Relaxed structures: ScBO3

In ScBO3, every Sc atom was replaced by Al, Ga, In or Lu. Each began in the structure of ScBO3, and the atoms and the lattice relaxed within its symmetry.

AlBO3 (R-3c), held on the lattice of ScBO3, relaxed in PBEsol (VASP):
{"group": "R-3c", "cell": {"a": 4.765, "c": 15.221}, "sites": [["Al", "6b", 0, 0, 0], ["B", "6a", 0, 0, 0.25], ["O", "18e", 0, 0.2977, 0.75]]}
